Relaxed structures: Y8GeAs4S3

In Y8GeAs4S3, one As atom in 8 (site 2 of 2) was replaced by Al, Sn or Sb. All runs used one cell of 32 atoms, in which the atoms and the lattice relaxed.

Y8GeAs4S3 (R-3m), relaxed in HSE06:
{"group": "R-3m", "cell": {"a": 8.09, "c": 19.787}, "sites": [["As", "3b", 0, 0, 0.5], ["As", "9d", 0, 0.5, 0.5], ["Ge", "3a", 0, 0, 0], ["S", "9e", 0, 0.5, 0], ["Y", "6c", 0, 0, 0.2492], ["Y", "18h", 0.0023, 0.5011, 0.7495]]}

Al substituting for As (site 2 of 2) in Y8GeAs4S3 (R-3m), 1 in 8, relaxed in r2SCAN:
{"group": "C2/m", "cell": {"a": 14.053, "b": 8.148, "c": 14.075, "beta": 109.68}, "sites": [["Al", "2d", 0, 0.5, 0.5], ["As", "2a", 0, 0, 0], ["As", "2b", 0, 0.5, 0], ["As", "2c", 0, 0, 0.5], ["As", "4e", 0.25, 0.25, 0], ["As", "4f", 0.25, 0.25, 0.5], ["Ge", "4i", 0.2497, 0.5, 0.75], ["S", "4i", 0.2498, 0, 0.7513], ["S", "8j", 0.0001, 0.2475, 0.2478], ["Y", "4i", 0.1248, 0, 0.8768], ["Y", "4i", 0.1258, 0.5, 0.8739], ["Y", "4i", 0.1263, 0.5, 0.3739], ["Y", "4i", 0.1273, 0, 0.3756], ["Y", "8j", 0.1259, 0.2472, 0.1259], ["Y", "8j", 0.1265, 0.2463, 0.6273]]}

Al substituting for As (site 2 of 2) in Y8GeAs4S3 (R-3m), 1 in 8, relaxed in PBEsol:
{"group": "C2/m", "cell": {"a": 13.842, "b": 8.041, "c": 13.888, "beta": 109.77}, "sites": [["Al", "2d", 0, 0.5, 0.5], ["As", "2a", 0, 0, 0], ["As", "2b", 0, 0.5, 0], ["As", "2c", 0, 0, 0.5], ["As", "4e", 0.25, 0.25, 0], ["As", "4f", 0.25, 0.25, 0.5], ["Ge", "4i", 0.2488, 0.5, 0.7491], ["S", "4i", 0.25, 0, 0.7516], ["S", "8j", 0.0003, 0.248, 0.2484], ["Y", "4i", 0.1242, 0, 0.8754], ["Y", "4i", 0.1246, 0.5, 0.8735], ["Y", "4i", 0.126, 0, 0.3749], ["Y", "4i", 0.1271, 0.5, 0.371], ["Y", "8j", 0.1254, 0.2485, 0.1261], ["Y", "8j", 0.1272, 0.2427, 0.6292]]}

Al substituting for As (site 2 of 2) in Y8GeAs4S3 (R-3m), 1 in 8, relaxed in HSE06:
{"group": "C2/m", "cell": {"a": 14.014, "b": 8.131, "c": 14.043, "beta": 109.69}, "sites": [["Al", "2a", 0, 0, 0], ["As", "2b", 0, 0.5, 0], ["As", "2c", 0, 0, 0.5], ["As", "2d", 0, 0.5, 0.5], ["As", "4e", 0.25, 0.25, 0], ["As", "4f", 0.25, 0.25, 0.5], ["Ge", "4i", 0.2495, 0, 0.2499], ["S", "4i", 0.2497, 0.5, 0.2512], ["S", "8j", 0.0001, 0.2526, 0.7477], ["Y", "4i", 0.1246, 0.5, 0.3767], ["Y", "4i", 0.1257, 0, 0.3738], ["Y", "4i", 0.1264, 0, 0.8738], ["Y", "4i", 0.1273, 0.5, 0.8756], ["Y", "8j", 0.1259, 0.2529, 0.626], ["Y", "8j", 0.1263, 0.2541, 0.1273]]}

Sn substituting for As (site 2 of 2) in Y8GeAs4S3 (R-3m), 1 in 8, relaxed in r2SCAN:
{"group": "C2/m", "cell": {"a": 14.125, "b": 8.158, "c": 14.09, "beta": 109.55}, "sites": [["As", "2b", 0, 0.5, 0], ["As", "2c", 0, 0, 0.5], ["As", "2d", 0, 0.5, 0.5], ["As", "4e", 0.25, 0.25, 0], ["As", "4f", 0.25, 0.25, 0.5], ["Ge", "4i", 0.249, 0.5, 0.749], ["S", "4i", 0.249, 0, 0.7465], ["S", "8j", 0.0003, 0.2519, 0.252], ["Sn", "2a", 0, 0, 0], ["Y", "4i", 0.1251, 0.5, 0.3778], ["Y", "4i", 0.1263, 0.5, 0.8746], ["Y", "4i", 0.1264, 0, 0.3745], ["Y", "4i", 0.128, 0, 0.8731], ["Y", "8j", 0.1253, 0.2533, 0.6248], ["Y", "8j", 0.1283, 0.2546, 0.1288]]}

Sn substituting for As (site 2 of 2) in Y8GeAs4S3 (R-3m), 1 in 8, relaxed in PBEsol:
{"group": "C2/m", "cell": {"a": 13.928, "b": 8.053, "c": 13.892, "beta": 109.62}, "sites": [["As", "2a", 0, 0, 0], ["As", "2b", 0, 0.5, 0], ["As", "2c", 0, 0, 0.5], ["As", "4e", 0.25, 0.25, 0], ["As", "4f", 0.25, 0.25, 0.5], ["Ge", "4i", 0.2495, 0, 0.2496], ["S", "4i", 0.2489, 0.5, 0.2461], ["S", "8j", 0.0001, 0.2483, 0.7517], ["Sn", "2d", 0, 0.5, 0.5], ["Y", "4i", 0.1245, 0, 0.8765], ["Y", "4i", 0.125, 0.5, 0.874], ["Y", "4i", 0.1252, 0, 0.3742], ["Y", "4i", 0.1281, 0.5, 0.3711], ["Y", "8j", 0.125, 0.2482, 0.1252], ["Y", "8j", 0.1284, 0.2426, 0.6299]]}

Sn substituting for As (site 2 of 2) in Y8GeAs4S3 (R-3m), 1 in 8, relaxed in HSE06:
{"group": "C2/m", "cell": {"a": 14.092, "b": 8.137, "c": 14.058, "beta": 109.53}, "sites": [["As", "2a", 0, 0, 0], ["As", "2b", 0, 0.5, 0], ["As", "2c", 0, 0, 0.5], ["As", "4e", 0.25, 0.25, 0], ["As", "4f", 0.25, 0.25, 0.5], ["Ge", "4i", 0.2489, 0, 0.249], ["S", "4i", 0.249, 0.5, 0.2465], ["S", "8j", 0.0003, 0.2481, 0.7521], ["Sn", "2d", 0, 0.5, 0.5], ["Y", "4i", 0.125, 0, 0.8777], ["Y", "4i", 0.1262, 0, 0.3746], ["Y", "4i", 0.1263, 0.5, 0.8744], ["Y", "4i", 0.128, 0.5, 0.3731], ["Y", "8j", 0.1253, 0.2467, 0.1249], ["Y", "8j", 0.1283, 0.2453, 0.6288]]}

Sb substituting for As (site 2 of 2) in Y8GeAs4S3 (R-3m), 1 in 8, relaxed in r2SCAN:
{"group": "C2/m", "cell": {"a": 14.118, "b": 8.144, "c": 14.084, "beta": 109.49}, "sites": [["As", "2b", 0, 0.5, 0], ["As", "2c", 0, 0, 0.5], ["As", "2d", 0, 0.5, 0.5], ["As", "4e", 0.25, 0.25, 0], ["As", "4f", 0.25, 0.25, 0.5], ["Ge", "4i", 0.2492, 0.5, 0.7493], ["S", "4i", 0.2488, 0, 0.7461], ["S", "8j", 0.0003, 0.2508, 0.2512], ["Sb", "2a", 0, 0, 0], ["Y", "4i", 0.1252, 0.5, 0.3779], ["Y", "4i", 0.1259, 0.5, 0.8742], ["Y", "4i", 0.1264, 0, 0.3747], ["Y", "4i", 0.1291, 0, 0.8717], ["Y", "8j", 0.125, 0.2531, 0.6243], ["Y", "8j", 0.1297, 0.2553, 0.1301]]}

Sb substituting for As (site 2 of 2) in Y8GeAs4S3 (R-3m), 1 in 8, relaxed in PBEsol:
{"group": "C2/m", "cell": {"a": 13.931, "b": 8.038, "c": 13.896, "beta": 109.51}, "sites": [["As", "2b", 0, 0.5, 0], ["As", "2c", 0, 0, 0.5], ["As", "2d", 0, 0.5, 0.5], ["As", "4e", 0.25, 0.25, 0], ["As", "4f", 0.25, 0.25, 0.5], ["Ge", "4i", 0.2493, 0.5, 0.7494], ["S", "4i", 0.2487, 0, 0.7456], ["S", "8j", 0.0002, 0.2507, 0.2511], ["Sb", "2a", 0, 0, 0], ["Y", "4i", 0.1247, 0.5, 0.3767], ["Y", "4i", 0.1249, 0.5, 0.8737], ["Y", "4i", 0.1252, 0, 0.3743], ["Y", "4i", 0.1287, 0, 0.8701], ["Y", "8j", 0.1247, 0.2517, 0.6247], ["Y", "8j", 0.1293, 0.257, 0.1307]]}

Sb substituting for As (site 2 of 2) in Y8GeAs4S3 (R-3m), 1 in 8, relaxed in HSE06:
{"group": "C2/m", "cell": {"a": 14.081, "b": 8.123, "c": 14.048, "beta": 109.49}, "sites": [["As", "2b", 0, 0.5, 0], ["As", "2c", 0, 0, 0.5], ["As", "2d", 0, 0.5, 0.5], ["As", "4e", 0.25, 0.25, 0], ["As", "4f", 0.25, 0.25, 0.5], ["Ge", "4i", 0.2492, 0.5, 0.7493], ["S", "4i", 0.2489, 0, 0.7462], ["S", "8j", 0.0003, 0.2508, 0.2512], ["Sb", "2a", 0, 0, 0], ["Y", "4i", 0.1251, 0.5, 0.3778], ["Y", "4i", 0.1258, 0.5, 0.8741], ["Y", "4i", 0.1263, 0, 0.3747], ["Y", "4i", 0.129, 0, 0.8716], ["Y", "8j", 0.125, 0.253, 0.6243], ["Y", "8j", 0.1296, 0.2554, 0.1301]]}
